In7AlSb8 (Pmm2)

The starting structure is that of InSb (Pmmn), with 1/8 of the In replaced by Al in one ordered arrangement.

r2SCAN: meta-GGA DFT (VASP), gave the structure
PBEsol: plane-wave DFT (VASP), relaxed for itself
PET-OMAD-S: machine-learned potential, relaxed for itself

Computing times, on virtual CPUs of a shared Intel Xeon server
Method | k-points | One run
r2SCAN (VASP) | 5×5×2 | not given
r2SCAN (GPAW) | 5×5×2 | 26 min on 8 CPUs
PBEsol (VASP) | 5×5×2 | not given
r2SCAN-L (VASP) | 5×5×2 | not given
PET-OMAD-S | n/a | under 1 s on 1 CPU
One run is the wall time to compute the 16-atom cell from scratch, at fixed geometry with those k-points, plus any analysis of its bands, orbitals and charges, which differs between methods.

The density of states is a broadened average over interpolated bands, and can be 20% or more from the value at the Fermi level itself. A review of the runs doubts the volume per atom and density of states from r2SCAN (VASP), as the cell's symmetry or starting geometry may have kept it from a lower structure.

The crystal is orthorhombic (Pmm2). Its primitive cell in fractional coordinates:
a, b, c = 5.727, 5.97, 12.879 Å; α, β, γ = 90°, 90°, 90°
Al 0.5 0.5 0.4781
In 0 0 0.0269
In 0.5 0.5 0.2378
In 0 0 0.2769
In 0 0 0.5268
In 0.5 0.5 0.7205
In 0 0 0.7761
In 0.5 0.5 0.9768
Sb 0 0.5 0.0451
Sb 0.5 0 0.1879
Sb 0 0.5 0.3192
Sb 0.5 0 0.4424
Sb 0 0.5 0.5432
Sb 0.5 0 0.6869
Sb 0 0.5 0.8166
Sb 0.5 0 0.9388

At 0 K, PET-OMAD-S finds a vibration that is very soft or unstable.

Property | Method and value
Formation energy (eV/atom) | r2SCAN gives 0.002, PBEsol gives 0.007, PET-OMAD-S gives 0.003
Volume per atom (Å³) | r2SCAN gives 27.52, PBEsol gives 26.22, PET-OMAD-S gives 26.17
Density of states within 0.4 eV of E_F (states/eV per atom) | r2SCAN gives 0.41, PBEsol gives 0.45

It has no band gap in r2SCAN. With 7×7×3 k-points in place of 5×5×2, r2SCAN gives a density of states within 0.4 eV of E_F of 0.37 states/eV per atom.